Relaxed structures: Al3AsSb2

The amount of Si in Al3AsSb2 was varied, by putting it in place of one Sb atom (site 4 of 4) in cells of 48 and 12 atoms. In each cell the atoms and the lattice relaxed.

Si substituting for Sb (site 4 of 4) in Al3AsSb2 (P3m1), 6.25% Si, spin-polarized, relaxed in PBEsol (VASP):
{"group": "P3m1", "cell": {"a": 8.419, "c": 20.944}, "sites": [["Al", "1a", 0, 0, 0.3263], ["Al", "1a", 0, 0, 0.6856], ["Al", "1a", 0, 0, 0], ["Al", "1c", "2/3", "1/3", 0.1521], ["Al", "1c", "2/3", "1/3", 0.5018], ["Al", "1c", "2/3", "1/3", 0.8455], ["Al", "3d", 0, 0.5, 0.3276], ["Al", "3d", 0.0006, 0.5003, 0.9985], ["Al", "3d", 0.002, 0.501, 0.675], ["Al", "3d", 0.1552, 0.3104, 0.8453], ["Al", "3d", 0.1658, 0.3315, 0.5024], ["Al", "3d", 0.1669, 0.3338, 0.1521], ["As", "1a", 0, 0, 0.1185], ["As", "1c", "2/3", "1/3", 0.9639], ["As", "3d", 0.1661, 0.3322, 0.9639], ["As", "3d", 0.5, 0.0001, 0.1173], ["Sb", "1a", 0, 0, 0.4533], ["Sb", "1c", "2/3", "1/3", 0.2802], ["Sb", "1c", "2/3", "1/3", 0.6285], ["Sb", "3d", 0.0008, 0.5004, 0.4549], ["Sb", "3d", 0.0055, 0.5027, 0.8015], ["Sb", "3d", 0.1632, 0.3264, 0.6292], ["Sb", "3d", 0.1671, 0.3342, 0.28], ["Si", "1a", 0, 0, 0.8021]]}

Si substituting for Sb (site 4 of 4) in Al3AsSb2 (P3m1), 25% Si, relaxed in PBEsol (VASP):
12
Lattice="4.1341 0 0 -2.0671 3.5803 0 0 0 21.0259" pbc="T T T"
As 0 2.387 2.409
Al 2.067 1.193 3.143
Sb 2.067 1.193 5.839
Al 0 2.387 6.902
Sb 0 2.387 9.555
Al 2.067 1.193 10.639
Sb 2.067 1.193 13.272
Al 0 2.387 14.471
Si 0 2.387 16.898
Al 2.067 1.193 17.685
As 2.067 1.193 20.184
Al 0 2.387 20.933
